In2Al2PSb3 (P-4m2)

The starting structure is that of InSb (F-43m), with 1/2 of the In replaced by Al and 1/4 of the Sb replaced by P in one ordered arrangement.

Structure relaxed by r2SCAN in the program VASP. Also run on that structure: the hybrid HSE06 (VASP). Relaxed separately: PBEsol (VASP).

Computing times, on virtual CPUs of a shared Intel Xeon server
Method | k-points | One run
r2SCAN (VASP) | 8×8×3 | not given
r2SCAN (GPAW) | 8×8×3 | 2.3 min on 8 CPUs
PBEsol (VASP) | 8×8×3 | not given
TPSS (VASP) | 8×8×3 | not given
HSE06 (VASP) | 8×8×4 | not given
r2SCANh (VASP) | 4×4×2 | not given
One run is the wall time to compute the 8-atom cell from scratch, at fixed geometry with those k-points, plus any analysis of its bands, orbitals and charges, which differs between methods. HSE06 (VASP) takes its exact exchange from every second k-point along each axis. Semilocal runs correct the energies, forces and stresses of r2SCANh (VASP) for a coarse k-mesh, and a single run's time leaves them out.

Spin-orbit coupling is left out of the properties listed below, though the crystal holds Sb. The formation energy's elemental references include orthorhombic P.

Property | Method and value
Band gap (eV) | r2SCAN gives 0.80, HSE06 gives 1.07, PBEsol gives 0.40
Formation energy (eV/atom) | r2SCAN gives −0.259, PBEsol gives −0.104
Volume per atom (Å³) | r2SCAN gives 29.85, PBEsol gives 29.52
Bulk modulus (GPa) | r2SCAN gives 54, PBEsol gives 53

In r2SCAN the gap is direct; the valence edge is mainly Sb p; the conduction edge is mainly In s, Sb s and P s.

At 0 K, PBEsol finds no imaginary vibration at the zone centre.

The crystal is tetragonal (P-4m2). Its primitive cell in extended XYZ format, in Å:
8
Lattice="4.3839 0 0 0 4.3839 0 0 0 12.4259" pbc="T T T"
Al 2.192 0 1.545
Al 0 2.192 10.881
P 2.192 2.192 6.213
In 2.192 0 7.623
In 0 2.192 4.803
Sb 0 0 3.064
Sb 2.192 2.192 0
Sb 0 0 9.362